Relaxed structures: GeC

One point defect at a time was put into a sheet of GeC: C vacancy; Ge vacancy. The perfect cell has 32 atoms. Its lattice was held, and the atoms relaxed.

A neutral C vacancy in a sheet of GeC, 32-atom cell, relaxed in PBEsol (GPAW):
31
Lattice="-6.4687 -11.2042 0 12.9375 0 0 0 0 13" pbc="T T F"
Ge 1.618 -2.715 5.725
C 0.06 -3.743 6.256
C 3.175 -3.743 6.256
C 1.618 -6.58 6.403
Ge 0.017 -5.609 6.397
Ge 3.218 -5.609 6.397
C -3.262 -9.341 6.521
C 6.497 -9.341 6.521
Ge -1.625 -8.416 6.523
Ge 1.617 -8.442 6.519
Ge 4.86 -8.416 6.523
Ge 8.086 -8.351 6.523
C -1.615 -6.544 6.476
C 4.85 -6.544 6.476
C 8.086 -6.492 6.497
Ge -3.217 -5.579 6.483
Ge 6.452 -5.579 6.483
C 6.445 -3.708 6.522
C 9.728 -3.708 6.522
Ge -1.55 -2.82 6.463
Ge 4.785 -2.82 6.463
C -0.016 -9.365 6.576
C 3.251 -9.365 6.576
Ge 8.086 -2.801 6.574
C 8.086 -0.931 6.617
Ge 6.409 -0.028 6.622
Ge 9.764 -0.028 6.622
Ge -6.282 -11.202 6.743
Ge -3.42 -11.202 6.743
C 4.722 -0.945 6.665
C 11.451 -0.945 6.665

A neutral Ge vacancy in a sheet of GeC, 32-atom cell, spin-polarized, relaxed in PBEsol (GPAW):
31
Lattice="-6.4687 -11.2042 0 12.9375 0 0 0 0 13" pbc="T T F"
C 6.469 -9.395 6.5
C -3.232 -9.335 6.5
C 0 -9.337 6.5
C 3.232 -9.335 6.5
Ge -1.618 -8.404 6.5
Ge 1.618 -8.404 6.5
Ge 4.875 -8.438 6.5
Ge 8.063 -8.438 6.5
C -1.617 -6.536 6.5
C 1.617 -6.536 6.5
C 4.851 -6.549 6.5
C 8.087 -6.549 6.5
Ge 0 -5.601 6.5
Ge 3.238 -5.6 6.5
Ge 6.469 -5.61 6.5
Ge 9.7 -5.6 6.5
C 0 -3.738 6.5
C 3.222 -3.729 6.5
C 6.469 -3.735 6.5
C 9.715 -3.729 6.5
Ge 1.599 -2.764 6.5
Ge 4.845 -2.797 6.5
Ge 8.093 -2.797 6.5
Ge 11.339 -2.764 6.5
C 1.567 -0.905 6.5
C 4.84 -0.926 6.5
C 8.097 -0.926 6.5
C 11.371 -0.905 6.5
Ge 3.193 -0.003 6.5
Ge 6.469 -0.004 6.5
Ge 9.745 -0.003 6.5
